Computed properties of MgHfCoGa (F-43m)

MgHfCoGa was derived from MgHfRhGa (F-43m) by replacing Rh by Co.

r2SCAN: meta-GGA DFT (our DFT code), gave the structure
HSE06: hybrid DFT (our DFT code), relaxed for itself
PBEsol: plane-wave DFT (our DFT code), relaxed for itself

Computing times, on virtual CPUs of a shared Intel Xeon server
Method | k-points | One run
r2SCAN (our DFT code) | 9×9×9 | 86 s on 1 CPU
PBEsol (our DFT code) | 9×9×9 | 29 s on 1 CPU
revTPSS (VASP) | 9×9×9 | not given
r2SCAN-L (VASP) | 9×9×9 | not given
HSE06 (our DFT code) | 7×7×7 | 2.3 min on 2 CPUs
RPA@r2SCAN (VASP) | n/a | not given
PBEsol+DMFT (w2dynamics) | 16×16×16 | not given
One run is the wall time to compute the 4-atom cell from scratch, at fixed geometry with those k-points, plus any analysis of its bands, orbitals and charges, which differs between methods. The RPA's time for a cell covers about twenty starts of its program, on the primitive cell and several k-meshes, which count as one run. DMFT's k-points and times are for primitive cells, which can have fewer atoms, and one run covers its bands and all the iterations of its loop.

The properties listed below are for a state with no moment on Co. HSE06 tends to make a metal's bands too wide and its moments too large, so a GGA is often nearer to measurement. The density of states is a broadened average over interpolated bands, and can be 20% or more from the value at the Fermi level itself. A review of the runs doubts the volume per atom, density of states, formation energy and bulk modulus from r2SCAN (our DFT code) and HSE06 (our DFT code), as a missing or small moment may come from starting with too little spin, or none.

Property | Method and value
Formation energy (eV/atom) | r2SCAN gives −0.158, HSE06 gives −0.033, PBEsol gives −0.225
Volume per atom (Å³) | r2SCAN gives 15.69, HSE06 gives 15.68, PBEsol gives 15.49
Bulk modulus (GPa) | HSE06 gives 122, PBEsol gives 122
Density of states at E_F (states/eV per atom) | r2SCAN gives 0.56, HSE06 gives 0.41, PBEsol gives 0.61

It has no band gap in r2SCAN, and the states at the Fermi level are mainly Co d and Hf d. It has none in HSE06 either. Local-orbital vdW-DF2 in the program SIESTA disagrees on the volume per atom, giving 16.97 Å³. Dynamical mean-field theory (PBEsol+DMFT in w2dynamics; U = 7.3 eV and J = 0.88 eV on Co d) describes the paramagnet at 600 K. Such results depend on U and J. The paramagnet is a Fermi liquid. It has a mass enhancement of 1.8 and no large unscreened d moment.

At 0 K, r2SCAN finds no imaginary vibration at the zone centre, though the machine-learned potential SevenNet-l3i5 finds it unstable, with imaginary vibration in a supercell of 32 atoms (down to 66i cm⁻¹). The RPA's numerical error is about 5 meV per atom in a crystal with a clear gap and 15 in one without, or at times three times that, so it doesn't resolve smaller differences. Its formation energies count from magnetic elements whose own energies can be 0.1 to 0.2 eV per atom off. In RPA@r2SCAN (VASP), at the r2SCAN geometry, this crystal's formation energy from the elements is −0.192 eV/atom.

data_MgHfCoGa
_symmetry_space_group_name_H-M 'F-43m'
_symmetry_Int_Tables_number 216
_cell_length_a 6.308
_cell_length_b 6.308
_cell_length_c 6.308
_cell_angle_alpha 90
_cell_angle_beta 90
_cell_angle_gamma 90
loop_
_atom_site_label
_atom_site_fract_x
_atom_site_fract_y
_atom_site_fract_z
Mg1 0 0 0
Ga1 0.25 0.25 0.75
Co1 0.25 0.25 0.25
Hf1 0 0 0.5